Relaxed structures: Ag2ZnSnTe4

In Ag2ZnSnTe4, one Sn atom in 4 was replaced by Ga, In or Sb. All runs used one cell of 32 atoms, in which the atoms and the lattice relaxed.

Ag2ZnSnTe4 (I-4), relaxed in PBEsol (VASP):
{"group": "I-4", "cell": {"a": 6.348, "c": 12.378}, "sites": [["Ag", "2a", 0, 0, 0], ["Ag", "2c", 0, 0.5, 0.25], ["Sn", "2b", 0, 0, 0.5], ["Te", "8g", 0.2399, 0.2536, 0.8689], ["Zn", "2d", 0, 0.5, 0.75]]}

Ga substituting for Sn in Ag2ZnSnTe4 (I-4), 1 in 4, relaxed in PBEsol (VASP):
{"group": "I-4", "cell": {"a": 8.882, "c": 24.865}, "sites": [["Ag", "4e", 0, 0, 0.2495], ["Ag", "4f", 0, 0.5, 0.0011], ["Ag", "8g", 0.2445, 0.2511, 0.3764], ["Ga", "2b", 0, 0, 0.5], ["Sn", "2a", 0, 0, 0], ["Sn", "2c", 0, 0.5, 0.25], ["Sn", "2d", 0, 0.5, 0.75], ["Te", "8g", 0.0057, 0.2453, 0.6839], ["Te", "8g", 0.0059, 0.7453, 0.9342], ["Te", "8g", 0.0064, 0.7572, 0.4387], ["Te", "8g", 0.0079, 0.2463, 0.1837], ["Zn", "8g", 0.2436, 0.751, 0.3771]]}

In substituting for Sn in Ag2ZnSnTe4 (I-4), 1 in 4, relaxed in PBEsol (VASP):
{"group": "I-4", "cell": {"a": 8.911, "c": 25.022}, "sites": [["Ag", "4e", 0, 0, 0.2527], ["Ag", "4f", 0, 0.5, 0.0002], ["Ag", "8g", 0.2467, 0.749, 0.1251], ["In", "2b", 0, 0, 0.5], ["Sn", "2a", 0, 0, 0], ["Sn", "2c", 0, 0.5, 0.25], ["Sn", "2d", 0, 0.5, 0.75], ["Te", "8g", 0.006, 0.7457, 0.4346], ["Te", "8g", 0.0065, 0.7459, 0.9344], ["Te", "8g", 0.0066, 0.2481, 0.683], ["Te", "8g", 0.0072, 0.2429, 0.186], ["Zn", "8g", 0.2467, 0.2533, 0.1242]]}

Sb substituting for Sn in Ag2ZnSnTe4 (I-4), 1 in 4, relaxed in PBEsol (VASP):
{"group": "I-4", "cell": {"a": 8.988, "c": 24.836}, "sites": [["Ag", "4e", 0, 0, 0.2512], ["Ag", "4f", 0, 0.5, 0.5017], ["Ag", "8g", 0.2487, 0.7507, 0.6252], ["Sb", "2b", 0, 0, 0.5], ["Sn", "2a", 0, 0, 0], ["Sn", "2c", 0, 0.5, 0.25], ["Sn", "2d", 0, 0.5, 0.75], ["Te", "8g", 0.0042, 0.2452, 0.1854], ["Te", "8g", 0.0069, 0.7479, 0.9339], ["Te", "8g", 0.0076, 0.7382, 0.4334], ["Te", "8g", 0.0087, 0.2475, 0.684], ["Zn", "8g", 0.246, 0.2493, 0.1257]]}
